Crystal record: LuSbO4 (P2/c)

This crystal was derived from LuVO4 (I41/amd) by relaxing it anew from a structure of space group P2/c, then replacing V by Sb.

Method
We optimised the atoms and lattice with plane-wave PBEsol in our DFT code, keeping the symmetry. We then ran the hybrid HSE06 (VASP) on the result. For comparison we relaxed it with the machine-learned potential PET-OMAD-S.

Computing times, on virtual CPUs of a shared AMD EPYC server
Method | k-points | One run
PBEsol (our DFT code) | 5×5×5 | 40 s on 1 CPU
RS-DDH (our DFT code) | 3×3×3 | 60 s on 1 CPU
HSE06 (VASP) | 3×3×3 | not given
HSE06+BSE (VASP) | 5×4×5 | not given
PET-OMAD-S | n/a | under 1 s on 1 CPU
One run is the wall time to compute the 12-atom cell from scratch, at fixed geometry with those k-points, plus any analysis of its bands, orbitals and charges, which differs between methods. One run of RS-DDH (our DFT code) leaves out the run for its permittivity. The time of a method with +BSE in its name includes its semilocal bands and screening, but not the run whose gap it borrows.

Spin-orbit coupling is left out of the properties listed below, though the crystal holds Sb.

Properties
Property | Method and value
Band gap (eV) | PBEsol gives 2.39, HSE06 gives 4.17
Formation energy (eV/atom) | PBEsol gives −2.408
Volume per atom (Å³) | PBEsol gives 12.32, PET-OMAD-S gives 12.67
Mean static permittivity | PBEsol gives 16.2
Bulk modulus (GPa) | PBEsol gives 103, PET-OMAD-S gives 108

In PBEsol the gap is indirect; the valence edge is mainly O p; the conduction edge is mainly Sb s, O p and O s. BEEF-vdW in the program VASP has no result, as it relaxes the parent to another structure. r2SCAN in our DFT code has no result, as it relaxes the parent to another structure. Excitons were added by the Bethe-Salpeter equation (HSE06+BSE, in VASP), on r2SCAN bands moved rigidly to the gap of HSE06. The equation's k-mesh and limited bands can put its refractive index 5% off, or 10% near the absorption edge. HSE06's gap is often 1 to 3 eV too narrow in a wide-gap crystal, and about 1 eV in a thin film, which puts the excitons too low by as much, and an index up to 15% too high. In HSE06+BSE, the mean refractive index at 589 nm is 2.06.

Stability
At 0 K, PBEsol finds no imaginary vibration at the zone centre.

Structure
data_LuSbO4
_symmetry_space_group_name_H-M 'P2/c'
_symmetry_Int_Tables_number 13
_cell_length_a 5.037
_cell_length_b 5.59
_cell_length_c 5.276
_cell_angle_alpha 90
_cell_angle_beta 95.56
_cell_angle_gamma 90
loop_
_atom_site_label
_atom_site_fract_x
_atom_site_fract_y
_atom_site_fract_z
O1 0.2409 0.1013 0.1008
O2 0.2787 0.5853 0.0397
Sb1 0.5 0.3269 0.25
Lu1 0 0.1969 0.75